Computed properties of CaNiSn (P4/nmm)

This crystal was derived from CaCoSi (P4/nmm) by replacing Si by Sn, then replacing Co by Ni.

Method
We optimised the atoms and lattice with plane-wave PBEsol in VASP, keeping the symmetry. For comparison we relaxed it with LDA (GPAW).

Computing times, on virtual CPUs of a shared Intel Xeon server
Method | k-points | One run
PBEsol (VASP) | 9×9×6 | not given
LDA (GPAW) | 9×9×6 | 84 s on 8 CPUs
r2SCAN (GPAW) | 9×9×6 | 2.9 min on 8 CPUs
PBEsol+DMFT (w2dynamics) | 8×8×6 | not given
One run is the wall time to compute the 6-atom cell from scratch, at fixed geometry with those k-points, plus any analysis of its bands, orbitals and charges, which differs between methods. DMFT's k-points and times are for primitive cells, which can have fewer atoms, and one run covers its bands and all the iterations of its loop.

The properties listed below are for a state with no moment on Ni. The density of states is a broadened average over interpolated bands, and can be 20% or more from the value at the Fermi level itself.

Structure
The crystal is tetragonal (P4/nmm). Its primitive cell in extended XYZ format, in Å:
6
Lattice="4.4054 0 0 0 4.4054 0 0 0 6.7503" pbc="T T T"
Sn 2.203 0 5.444
Sn 0 2.203 1.307
Ca 2.203 0 2.104
Ca 0 2.203 4.647
Ni 0 0 0
Ni 2.203 2.203 0

Properties
Property | Method and value
Formation energy (eV/atom) | PBEsol gives −0.513, LDA gives −0.543
Volume per atom (Å³) | PBEsol gives 21.83, LDA gives 20.96
Density of states at E_F (states/eV per atom) | PBEsol gives 0.72, LDA gives 0.70
Highest phonon at Γ (cm⁻¹) | PBEsol gives 205

It has no band gap in PBEsol. Dynamical mean-field theory (PBEsol+DMFT in w2dynamics; U = 8.5 eV and J = 0.93 eV on Ni d) describes the paramagnet at 600 K. Such results depend on U and J. The paramagnet is a Fermi liquid. It has a mass enhancement of 1.2 and no large unscreened d moment.

Stability
At 0 K, PBEsol finds no imaginary vibration at the zone centre.